Crystal record: SnSi5C6 (C2)

The starting structure is that of SiC (F-43m), with 1/6 of the Si replaced by Sn in one ordered arrangement.

Method
We optimised the atoms and lattice with plane-wave r2SCAN in VASP, keeping the symmetry. We then ran the hybrid HSE06@PBE (GPAW) on the result. For comparison we relaxed it with PBEsol (VASP).

Computing times, on virtual CPUs of a shared server
Method | k-points | One run
r2SCAN (VASP) | 6×6×4 | not given
r2SCAN (GPAW) | 6×6×4 | 4.5 min on 6 CPUs
PBEsol (VASP) | 6×6×4 | not given
GLLB-SC (GPAW) | 6×6×4 | 2.8 min on 2 CPUs
HSE06@PBE (GPAW) | 3×3×2 | 92 s on 2 CPUs
One run is the wall time to compute the 12-atom cell from scratch, at fixed geometry with those k-points, plus any analysis of its bands, orbitals and charges, which differs between methods.

The HSE06@PBE k-mesh misses a band edge, which was reached by a step of 0.59 eV along the r2SCAN bands. The formation energy's elemental references include diamond-cubic C.

Properties
Band gap (eV): r2SCAN gives 1.74, HSE06@PBE gives 2.29, PBEsol gives 1.30
Formation energy (eV/atom): r2SCAN gives −0.132, PBEsol gives −0.058
Volume per atom (Å³): r2SCAN gives 11.14, PBEsol gives 11.14
Harmonic-mean electron mass (m_e): r2SCAN gives 0.293, PBEsol gives 0.291

In r2SCAN the gap is indirect; the valence edge is mainly C p.

Stability
At 0 K, the machine-learned potential SevenNet-0 finds no imaginary vibration at the zone centre.

Structure
data_SnSi5C6
_symmetry_space_group_name_H-M 'C2'
_symmetry_Int_Tables_number 5
_cell_length_a 9.972
_cell_length_b 4.471
_cell_length_c 6.316
_cell_angle_alpha 90
_cell_angle_beta 108.33
_cell_angle_gamma 90
loop_
_atom_site_label
_atom_site_fract_x
_atom_site_fract_y
_atom_site_fract_z
C1 0.0027 0.0254 0.2719
C2 0.1826 0.4698 0.0924
C3 0.333 0.0049 0.4183
Si1 0 0.7573 0.5
Si2 0.1703 0.2505 0.3407
Si3 0.1665 0.2469 0.8277
Sn1 0 0.7477 0